Relaxed structures: Nb5Si3

Biaxial strain was applied to Nb5Si3 in the (001) plane. Positive strain is tensile. The atoms and the rest of the lattice relaxed, so that the only stress is the imposed one.

Nb5Si3 (I4/mcm), relaxed in PBEsol (GPAW):
{"group": "I4/mcm", "cell": {"a": 6.545, "c": 11.803}, "sites": [["Nb", "4c", 0, 0, 0], ["Nb", "16l", 0.1659, 0.3341, 0.3507], ["Si", "4a", 0, 0, 0.25], ["Si", "8h", 0.1295, 0.3705, 0]]}

Nb5Si3 (I4/mcm), +1% biaxial strain in the (001) plane, relaxed in PBEsol (GPAW):
{"group": "I4/mcm", "cell": {"a": 6.611, "c": 11.719}, "sites": [["Nb", "4c", 0, 0, 0], ["Nb", "16l", 0.1659, 0.3341, 0.3509], ["Si", "4a", 0, 0, 0.25], ["Si", "8h", 0.1294, 0.3706, 0]]}

Nb5Si3 (I4/mcm), +2% biaxial strain in the (001) plane, relaxed in PBEsol (GPAW):
{"group": "I4/mcm", "cell": {"a": 6.676, "c": 11.638}, "sites": [["Nb", "4c", 0, 0, 0], ["Nb", "16l", 0.1659, 0.3341, 0.351], ["Si", "4a", 0, 0, 0.25], ["Si", "8h", 0.1294, 0.3706, 0]]}

Nb5Si3 (I4/mcm), +3% biaxial strain in the (001) plane, relaxed in PBEsol (GPAW):
{"group": "I4/mcm", "cell": {"a": 6.742, "c": 11.554}, "sites": [["Nb", "4c", 0, 0, 0], ["Nb", "16l", 0.1659, 0.3341, 0.3511], ["Si", "4a", 0, 0, 0.25], ["Si", "8h", 0.1294, 0.3706, 0]]}

Nb5Si3 (I4/mcm), +3% biaxial strain in the (001) plane, other dimensions held, relaxed in PBEsol (GPAW):
{"group": "I4/mcm", "cell": {"a": 6.742, "c": 11.803}, "sites": [["Nb", "4c", 0, 0, 0], ["Nb", "16l", 0.1663, 0.3337, 0.3516], ["Si", "4a", 0, 0, 0.25], ["Si", "8h", 0.1293, 0.3707, 0]]}
